Relaxed structures: NiCu5

Hydrostatic pressure was applied to NiCu5. The atoms and the lattice relaxed at each pressure.

NiCu5 (Cmmm), relaxed in r2SCAN (our DFT code):
{"group": "Cmmm", "cell": {"a": 3.578, "b": 10.624, "c": 3.544}, "sites": [["Cu", "2c", 0, 0.5, 0.5], ["Cu", "4i", 0, 0.3343, 0], ["Cu", "4j", 0, 0.1653, 0.5], ["Ni", "2a", 0, 0, 0]]}

NiCu5 (Cmmm), relaxed in vdW-DF2 (VASP):
{"group": "Cmmm", "cell": {"a": 3.756, "b": 11.09, "c": 3.711}, "sites": [["Cu", "2c", 0, 0.5, 0.5], ["Cu", "4i", 0, 0.3345, 0], ["Cu", "4j", 0, 0.1646, 0.5], ["Ni", "2a", 0, 0, 0]]}

NiCu5 (Cmmm), relaxed in HISS (our DFT code):
{"group": "Cmmm", "cell": {"a": 3.623, "b": 10.719, "c": 3.586}, "sites": [["Cu", "2c", 0, 0.5, 0.5], ["Cu", "4i", 0, 0.3347, 0], ["Cu", "4j", 0, 0.1645, 0.5], ["Ni", "2a", 0, 0, 0]]}

NiCu5 (Cmmm), relaxed in HSE06 (our DFT code):
{"group": "Cmmm", "cell": {"a": 3.632, "b": 10.73, "c": 3.59}, "sites": [["Cu", "2c", 0, 0.5, 0.5], ["Cu", "4i", 0, 0.3347, 0], ["Cu", "4j", 0, 0.1646, 0.5], ["Ni", "2a", 0, 0, 0]]}

NiCu5 (Cmmm), at 2.5 GPa, relaxed in r2SCAN (our DFT code):
{"group": "Cmmm", "cell": {"a": 3.561, "b": 10.575, "c": 3.528}, "sites": [["Cu", "2c", 0, 0.5, 0.5], ["Cu", "4i", 0, 0.3342, 0], ["Cu", "4j", 0, 0.1654, 0.5], ["Ni", "2a", 0, 0, 0]]}

NiCu5 (Cmmm), at 2.5 GPa, relaxed in PBEsol (our DFT code):
{"group": "Cmmm", "cell": {"a": 3.548, "b": 10.544, "c": 3.517}, "sites": [["Cu", "2c", 0, 0.5, 0.5], ["Cu", "4i", 0, 0.3342, 0], ["Cu", "4j", 0, 0.1655, 0.5], ["Ni", "2a", 0, 0, 0]]}

NiCu5 (Cmmm), at 2.5 GPa, relaxed in vdW-DF2 (VASP):
{"group": "Cmmm", "cell": {"a": 3.728, "b": 11.012, "c": 3.686}, "sites": [["Cu", "2c", 0, 0.5, 0.5], ["Cu", "4i", 0, 0.3345, 0], ["Cu", "4j", 0, 0.1648, 0.5], ["Ni", "2a", 0, 0, 0]]}

NiCu5 (Cmmm), at 2.5 GPa, relaxed in HISS (our DFT code):
{"group": "Cmmm", "cell": {"a": 3.602, "b": 10.66, "c": 3.566}, "sites": [["Cu", "2c", 0, 0.5, 0.5], ["Cu", "4i", 0, 0.3347, 0], ["Cu", "4j", 0, 0.1646, 0.5], ["Ni", "2a", 0, 0, 0]]}

NiCu5 (Cmmm), at 2.5 GPa, relaxed in HSE06 (our DFT code):
{"group": "Cmmm", "cell": {"a": 3.611, "b": 10.67, "c": 3.57}, "sites": [["Cu", "2c", 0, 0.5, 0.5], ["Cu", "4i", 0, 0.3346, 0], ["Cu", "4j", 0, 0.1647, 0.5], ["Ni", "2a", 0, 0, 0]]}

NiCu5 (Cmmm), at 5 GPa, relaxed in r2SCAN (our DFT code):
{"group": "Cmmm", "cell": {"a": 3.545, "b": 10.531, "c": 3.513}, "sites": [["Cu", "2c", 0, 0.5, 0.5], ["Cu", "4i", 0, 0.3342, 0], ["Cu", "4j", 0, 0.1654, 0.5], ["Ni", "2a", 0, 0, 0]]}

NiCu5 (Cmmm), at 5 GPa, relaxed in vdW-DF2 (VASP):
{"group": "Cmmm", "cell": {"a": 3.702, "b": 10.944, "c": 3.663}, "sites": [["Cu", "2c", 0, 0.5, 0.5], ["Cu", "4i", 0, 0.3344, 0], ["Cu", "4j", 0, 0.1649, 0.5], ["Ni", "2a", 0, 0, 0]]}

NiCu5 (Cmmm), at 5 GPa, relaxed in HISS (our DFT code):
{"group": "Cmmm", "cell": {"a": 3.582, "b": 10.604, "c": 3.548}, "sites": [["Cu", "2c", 0, 0.5, 0.5], ["Cu", "4i", 0, 0.3346, 0], ["Cu", "4j", 0, 0.1648, 0.5], ["Ni", "2a", 0, 0, 0]]}

NiCu5 (Cmmm), at 5 GPa, relaxed in HSE06 (our DFT code):
{"group": "Cmmm", "cell": {"a": 3.592, "b": 10.616, "c": 3.551}, "sites": [["Cu", "2c", 0, 0.5, 0.5], ["Cu", "4i", 0, 0.3345, 0], ["Cu", "4j", 0, 0.1649, 0.5], ["Ni", "2a", 0, 0, 0]]}

NiCu5 (Cmmm), at 10 GPa, relaxed in r2SCAN (our DFT code):
{"group": "Cmmm", "cell": {"a": 3.516, "b": 10.449, "c": 3.486}, "sites": [["Cu", "2c", 0, 0.5, 0.5], ["Cu", "4i", 0, 0.3341, 0], ["Cu", "4j", 0, 0.1656, 0.5], ["Ni", "2a", 0, 0, 0]]}

NiCu5 (Cmmm), at 10 GPa, relaxed in PBEsol (our DFT code):
{"group": "Cmmm", "cell": {"a": 3.505, "b": 10.419, "c": 3.476}, "sites": [["Cu", "2c", 0, 0.5, 0.5], ["Cu", "4i", 0, 0.3341, 0], ["Cu", "4j", 0, 0.1656, 0.5], ["Ni", "2a", 0, 0, 0]]}

NiCu5 (Cmmm), at 10 GPa, relaxed in vdW-DF2 (VASP):
{"group": "Cmmm", "cell": {"a": 3.657, "b": 10.827, "c": 3.622}, "sites": [["Cu", "2c", 0, 0.5, 0.5], ["Cu", "4i", 0, 0.3343, 0], ["Cu", "4j", 0, 0.1651, 0.5], ["Ni", "2a", 0, 0, 0]]}

NiCu5 (Cmmm), at 10 GPa, relaxed in HISS (our DFT code):
{"group": "Cmmm", "cell": {"a": 3.548, "b": 10.506, "c": 3.516}, "sites": [["Cu", "2c", 0, 0.5, 0.5], ["Cu", "4i", 0, 0.3344, 0], ["Cu", "4j", 0, 0.165, 0.5], ["Ni", "2a", 0, 0, 0]]}

NiCu5 (Cmmm), at 10 GPa, relaxed in HSE06 (our DFT code):
{"group": "Cmmm", "cell": {"a": 3.557, "b": 10.518, "c": 3.519}, "sites": [["Cu", "2c", 0, 0.5, 0.5], ["Cu", "4i", 0, 0.3344, 0], ["Cu", "4j", 0, 0.1651, 0.5], ["Ni", "2a", 0, 0, 0]]}
